Relaxed structures: Zn6SSe2Te3

One point defect at a time was put into Zn6SSe2Te3: Zn vacancy (site 3 of 6); Se vacancy (site 1 of 2); Se interstitial. The perfect cell has 24 atoms. Its lattice was held, and the atoms relaxed.

A neutral Zn vacancy (site 3 of 6) in Zn6SSe2Te3 (Pm), 24-atom cell, spin-polarized, relaxed in PBEsol (VASP):
23
Lattice="-7.1068 4.1144 -0.0166 7.1068 4.1144 0.0166 -0.0235 -4.1144 -10.0397" pbc="T T T"
Zn 3.403 -1.984 -9.989
Zn 3.403 1.984 -9.989
Te 0.029 0 -7.616
Te -0.027 4.114 -7.588
Se -3.643 2.058 -7.503
Se 3.463 2.057 -7.487
Zn -1.329 2.03 -6.701
Zn 5.778 2.084 -6.685
Zn 2.426 0 -6.557
Zn 2.389 4.114 -6.528
Se 2.338 0 -4.108
Te -1.252 1.876 -4.086
Te 5.855 2.239 -4.07
Se 2.451 4.114 -4.095
Zn -2.435 4.114 -3.401
Zn 1.277 2.123 -3.28
Zn 1.277 6.106 -3.28
Te 4.76 4.114 -1.066
S 1.248 2.058 -0.887
S 1.248 6.171 -0.887
Te -2.366 4.114 -0.794
Zn 0.141 0 -0.208
Zn 0.216 4.114 -0.207

A neutral Se vacancy (site 1 of 2) in Zn6SSe2Te3 (Pm), 24-atom cell, relaxed in PBEsol (VASP):
23
Lattice="-7.1068 4.1144 -0.0166 7.1068 4.1144 0.0166 -0.0235 -4.1144 -10.0397" pbc="T T T"
Zn 3.388 -2.003 -9.927
Zn 3.388 2.003 -9.927
Te 0.089 0 -7.624
Te 0.328 4.114 -7.564
Se -3.544 2.052 -7.47
Se 3.562 2.063 -7.453
Zn 5.923 1.964 -6.854
Zn -1.184 2.15 -6.871
Zn 2.51 0 -6.669
Zn 2.776 4.114 -6.068
Se 2.422 0 -4.155
Te -1.22 2.005 -4.241
Te 5.887 2.11 -4.225
Zn 4.045 4.114 -3.88
Zn -2.385 4.114 -3.304
Zn 1.061 1.7 -3.1
Zn -6.046 2.414 -3.116
Te 4.611 4.114 -1.054
S 1.204 2.047 -0.846
S 1.204 6.182 -0.846
Te -2.403 4.114 -0.737
Zn 0.165 4.114 -0.181
Zn 0.052 0 -0.138

A neutral Se interstitial in Zn6SSe2Te3 (Pm), 24-atom cell, relaxed in PBEsol (VASP):
25
Lattice="-7.1068 4.1144 -0.0166 7.1068 4.1144 0.0166 -0.0235 -4.1144 -10.0397" pbc="T T T"
Zn 3.377 -1.943 -9.926
Se 1.164 2.515 -9.78
Zn -3.528 -1.781 -9.627
Te 0.046 0.025 -7.732
Se -3.623 2.085 -7.502
Te -0.004 4.272 -7.47
Se 3.61 2.074 -7.235
Zn -1.266 2.094 -6.877
Zn -4.653 0.008 -6.669
Zn -1.206 -1.867 -6.564
Zn 2.403 0.022 -6.636
Te -1.188 2.085 -4.255
Se 2.284 -0.005 -4.197
Se 2.314 4.086 -4.242
Te 5.784 2.164 -4.016
Zn -5.936 2.06 -3.56
Zn -2.548 4.093 -3.41
Zn -2.597 0.166 -3.282
Zn 1.258 2.059 -3.32
S 1.506 5.284 -1.497
S 1.313 1.992 -0.978
Te -2.387 4.248 -0.831
Te 4.614 4.328 -0.688
Zn 0.105 3.858 -0.351
Zn -0.029 0.404 -0.077
